Relaxed structures: TiHfCN

In TiHfCN, every Ti atom was replaced by Cr, Zr or Mo. Each began in the structure of TiHfCN, and the atoms and the lattice relaxed within its symmetry.

MoHfCN (R3m), held on the lattice of TiHfCN, relaxed in PBEsol (VASP):
{"group": "R3m", "cell": {"a": 3.124, "c": 15.249}, "sites": [["C", "3a", 0, 0, 0.253], ["Hf", "3a", 0, 0, 0.5013], ["Mo", "3a", 0, 0, 0.995], ["N", "3a", 0, 0, 0.7507]]}
